K4Br3Cl (Imm2)

This crystal was derived from AgCl (Cmc21) by replacing Ag by K, then replacing 75% of the Cl by Br in an ordered pattern.

Method
Our DFT code relaxed the cell in r2SCAN, with our DFT code's soft PAW datasets, plane waves to 500 eV, Gaussian smearing of 0.02 eV. That geometry also served for the hybrid HSE06 (our DFT code). A copy was also relaxed with PBEsol (our DFT code).

Computing times, on virtual CPUs of a shared Intel Xeon server
Method | k-points | One run
r2SCAN (our DFT code) | 5×5×5 | 3.2 min on 1 CPU
PBEsol (our DFT code) | 5×5×5 | 1.9 min on 1 CPU
MS0 (VASP) | 5×5×5 | not given
HSE06 (our DFT code) | 3×3×3 | 2.5 min on 1 CPU
One run is the wall time to compute the 8-atom cell from scratch, at fixed geometry with those k-points, plus any analysis of its bands, orbitals and charges, which differs between methods.

The formation energy's elemental references include the Br2 molecule.

Structure
The crystal is orthorhombic (Imm2). Its primitive cell in POSCAR format:
K4Br3Cl
1.0
2.7724 -4.802 0
2.7857 4.8096 6.4795
-5.5581 -0.0077 6.4795
Cl Br K
1 3 4
Direct
0.2151 0.5485 0.3817
0.7151 0.0495 0.8807
0.9647 0.6309 0.7985
0.4655 0.1317 0.2993
0.97 0.3033 0.1366
0.4603 0.7936 0.6269
0.7151 0.3898 0.5405
0.2151 0.8736 0.0567

Stability
At 0 K, r2SCAN finds no imaginary vibration at the zone centre, though the machine-learned potential PET-OMAD-S+D3(BJ) finds almost no stiffness against one strain. Its r2SCAN energy of mixing from KCl and KBr in the P63/mmc structure is +4 meV/atom.

Properties
Property | r2SCAN | HSE06 | PBEsol
Band gap (eV) | 4.81 | 5.36 | 4.27
Formation energy (eV/atom) | −2.047 | n/a | −1.835
Volume per atom (Å³) | 43.27 | n/a | 42.10
Mean static permittivity | 3.8 | n/a | 4.1
Bulk modulus (GPa) | n/a | n/a | 12

In r2SCAN the gap is direct in this ordered cell; the valence edge is mainly Br p.